Relaxed structures: TiSi5C6

One point defect at a time was put into TiSi5C6: C vacancy (site 1 of 4); Si vacancy (site 1 of 3); C-on-Si antisite (site 1 of 3). The perfect cell has 48 atoms. Its lattice was held, and the atoms relaxed.

TiSi5C6 (R3), relaxed in HSE06:
{"group": "R3", "cell": {"a": 5.431, "c": 15.084}, "sites": [["C", "3a", 0, 0, 0.1247], ["C", "3a", 0, 0, 0.463], ["C", "3a", 0, 0, 0.7942], ["C", "9b", 0.0254, 0.6905, 0.958], ["Si", "3a", 0, 0, 0.3351], ["Si", "3a", 0, 0, 0.9994], ["Si", "9b", 0.0065, 0.6717, 0.8333], ["Ti", "3a", 0, 0, 0.66]]}

A neutral C vacancy (site 1 of 4) in TiSi5C6 (R3), 48-atom cell, relaxed in r2SCAN:
47
Lattice="0 6.282 5.0464 -5.4404 -3.141 5.0464 5.4404 -3.141 5.0464" pbc="T T T"
Si 0.848 -1.543 2.54
Si 0.919 1.524 2.551
C -2.729 -1.589 2.975
C 2.72 -1.543 3.054
C 0.009 3.135 3.095
C -0.042 0.004 3.171
Si -2.739 -1.476 4.903
Si 0.017 -3.1 5.029
Si 2.711 -1.542 5.002
Si -2.732 1.455 4.982
Si 0.028 3.101 5.02
Si 2.709 1.559 5.069
Ti -0.263 -0.006 5.394
C 3.681 -3.022 5.637
C -1.723 -2.849 5.67
C -4.435 -1.676 5.688
C 0.969 -1.638 5.663
C 3.509 -0.004 5.69
C 0.961 1.642 5.699
C -1.709 2.862 5.671
C 0.758 4.697 5.684
Si 3.656 -3.111 7.532
Si 0.937 -1.597 7.546
Si -1.799 -3.058 7.564
Si -1.794 0.01 7.617
Si 3.608 -0.004 7.572
Si -4.508 1.585 7.587
Si 0.939 1.603 7.585
Si -1.784 3.071 7.557
C 0.006 -3.137 8.143
C -2.724 -1.554 8.223
C 2.716 -1.578 8.153
C 0.047 -0.008 8.17
C -2.719 1.571 8.207
C 2.735 1.571 8.186
C 0.005 3.143 8.195
Si 0.017 -0.017 10.08
Ti 0.005 -3.15 10.181
Ti 2.735 1.509 10.235
Ti -2.702 1.63 10.245
C -1.736 -0.113 10.738
C 0.752 1.582 10.704
C 1.001 -1.482 10.75
Si -1.791 -0.022 12.623
Si 0.86 1.566 12.578
C 0.01 0.001 13.237
Si 0.008 0.004 15.127

A neutral C vacancy (site 1 of 4) in TiSi5C6 (R3), 48-atom cell, relaxed in PBEsol:
47
Lattice="0 6.2797 5.0304 -5.4384 -3.1398 5.0304 5.4384 -3.1398 5.0304" pbc="T T T"
Si 0.849 -1.54 2.534
Si 0.916 1.523 2.546
C -2.728 -1.587 2.959
C 2.72 -1.539 3.038
C 0.009 3.134 3.083
C -0.045 0.004 3.175
Si -2.732 -1.458 4.887
Si 0.02 -3.095 5.009
Si 2.715 -1.541 4.98
Si -2.723 1.431 4.971
Si 0.03 3.097 5.002
Si 2.71 1.56 5.054
Ti -0.262 -0.006 5.381
C 3.679 -3.028 5.608
C -1.719 -2.834 5.65
C 0.97 -1.627 5.635
C -1.708 2.852 5.65
C -4.431 -1.673 5.669
C 3.514 -0.003 5.67
C 0.957 1.629 5.675
C 0.763 4.693 5.662
Si -1.796 -3.053 7.543
Si 3.654 -3.111 7.504
Si 0.934 -1.595 7.521
Si -1.785 3.07 7.537
Si -1.809 0.015 7.591
Si 3.608 -0.005 7.554
Si -4.508 1.585 7.566
Si 0.936 1.598 7.562
Si 3.645 3.117 7.557
C 0.007 -3.135 8.123
C 2.715 -1.58 8.124
C 0.037 -0.009 8.131
C -2.726 -1.551 8.195
C -2.723 1.575 8.197
C 2.731 1.568 8.172
C 0.005 3.142 8.162
Si 0.014 -0.021 10.042
Si -5.426 3.144 10.046
Ti 0.008 -3.151 10.156
Ti 2.735 1.498 10.218
Ti -2.696 1.64 10.231
C 1.002 -1.486 10.712
C -1.739 -0.108 10.701
C 0.753 1.582 10.661
Si 0.859 1.565 12.538
C 0.009 0.002 13.19

A neutral C vacancy (site 1 of 4) in TiSi5C6 (R3), 48-atom cell, relaxed in HSE06:
47
Lattice="0 6.2706 5.0281 -5.4305 -3.1353 5.0281 5.4305 -3.1353 5.0281" pbc="T T T"
Si 0.847 -1.539 2.534
Si 0.917 1.522 2.544
C -2.723 -1.585 2.963
C 2.715 -1.538 3.041
C 0.008 3.128 3.084
C -0.044 0.005 3.163
Si -2.732 -1.466 4.884
Si 0.019 -3.091 5.012
Si 2.704 -1.537 4.983
Si -2.729 1.447 4.96
Si 0.029 3.091 5.004
Si 2.703 1.558 5.051
Ti -0.266 -0.005 5.376
C 3.671 -3.022 5.61
C -1.722 -2.843 5.646
C 0.964 -1.627 5.639
C -1.709 2.852 5.648
C -4.429 -1.667 5.663
C 3.508 -0.002 5.667
C 0.957 1.632 5.677
C 0.763 4.688 5.659
Si -1.796 -3.051 7.538
Si 3.649 -3.106 7.504
Si 0.934 -1.593 7.519
Si 3.602 -0.005 7.547
Si -1.779 3.063 7.533
Si -1.787 0.007 7.586
Si -4.5 1.58 7.563
Si 0.937 1.599 7.56
C 0.006 -3.131 8.117
C 2.711 -1.576 8.12
C 0.047 -0.008 8.141
C -2.719 -1.55 8.191
C -2.713 1.564 8.183
C 2.731 1.567 8.163
C 0.005 3.137 8.164
Si 0.017 -0.016 10.045
Ti 0.002 -3.145 10.145
Ti 2.733 1.505 10.2
Ti -2.697 1.628 10.211
C 0.997 -1.485 10.708
C -1.737 -0.104 10.697
C 0.76 1.581 10.661
Si 0.86 1.563 12.534
Si -1.788 -0.02 12.581
C 0.011 0.001 13.186
Si 0.009 0.004 15.072

A neutral Si vacancy (site 1 of 3) in TiSi5C6 (R3), 48-atom cell, spin-polarized, relaxed in r2SCAN:
47
Lattice="0 6.282 5.0464 -5.4404 -3.141 5.0464 5.4404 -3.141 5.0464" pbc="T T T"
Si 0.878 -1.569 2.528
Si -1.795 0.027 2.539
Si 0.897 1.54 2.517
C -2.725 -1.555 3.088
C 2.725 -1.593 3.082
C -0.012 -0.011 3.141
C -0.001 3.145 3.084
Si -2.742 -1.598 5.034
Si 2.727 -1.582 5.02
Si 0.003 3.152 5.018
Si -0.005 -3.143 5.053
Si 2.717 1.562 5.059
Si -0.006 6.275 5.053
Ti 0.015 0.002 5.207
C -1.964 -0.005 5.543
C -1.754 -3.031 5.682
C 3.692 -3.025 5.699
C -4.478 -1.692 5.686
C 0.993 -1.704 5.686
C 3.485 -0.018 5.697
C 0.973 1.718 5.694
C -1.737 3.043 5.675
C 0.773 4.71 5.69
Si -1.779 3.149 7.548
Si -1.793 -3.133 7.553
Si 0.952 -1.622 7.561
Si 3.597 -0.006 7.575
Si 0.94 1.636 7.559
C 0.001 -3.144 8.159
C 2.74 -1.576 8.215
C 0.26 0.006 8.181
C 2.744 1.585 8.152
C -2.835 1.777 8.189
C 0.001 3.149 8.207
C -2.839 -1.78 8.264
Si 2.702 -1.544 10.122
Si 0.004 0.006 10.056
Ti -0.008 -3.142 10.189
Ti -2.716 1.551 10.168
Ti 2.713 1.582 10.183
C 0.953 -1.448 10.727
C -1.73 -0.129 10.705
C 0.763 1.566 10.739
Si 0.884 -1.533 12.594
Si -1.786 -0.024 12.598
Si 0.874 1.564 12.617
C -0.014 0.011 13.251

A neutral Si vacancy (site 1 of 3) in TiSi5C6 (R3), 48-atom cell, spin-polarized, relaxed in PBEsol:
47
Lattice="0 6.2797 5.0304 -5.4384 -3.1398 5.0304 5.4384 -3.1398 5.0304" pbc="T T T"
Si 0.883 -1.563 2.526
Si -1.79 0.024 2.539
Si 0.891 1.539 2.516
C -2.724 -1.552 3.084
C 2.725 -1.593 3.077
C -0.004 3.147 3.068
C -0.015 -0.013 3.16
Si -2.738 -1.593 5.033
Si 2.726 -1.585 5.003
Si 2.716 1.566 5.032
Si 0.003 3.161 4.998
Si -0.003 6.271 5.034
Si -2.733 1.595 5.076
Ti 0.016 0.003 5.243
C -1.958 -0.002 5.567
C -1.759 -3.046 5.653
C 3.693 -3.027 5.683
C -4.483 -1.687 5.667
C 0.994 -1.708 5.668
C 3.478 -0.017 5.678
C 0.974 1.725 5.666
C -1.738 3.057 5.651
C 0.787 4.713 5.669
Si -1.795 -3.138 7.526
Si 0.949 -1.626 7.544
Si 0.942 1.641 7.532
Si -1.779 3.147 7.529
Si 3.592 -0.004 7.559
C -0.002 -3.146 8.142
C 0.25 0.009 8.121
C 2.744 1.588 8.132
C -2.821 1.748 8.134
C -2.838 -1.776 8.222
C 2.741 -1.579 8.195
C 0.003 3.151 8.176
Si -0.004 0.01 10
Ti -2.714 1.542 10.101
Si -0.007 3.136 10.065
Ti -0.016 -3.143 10.169
Ti 2.709 1.588 10.155
C 0.943 -1.447 10.673
C -1.73 -0.126 10.67
C 0.764 1.562 10.698
Si 0.887 -1.536 12.547
Si -1.785 -0.02 12.555
Si 0.876 1.562 12.58
C -0.011 0.009 13.203
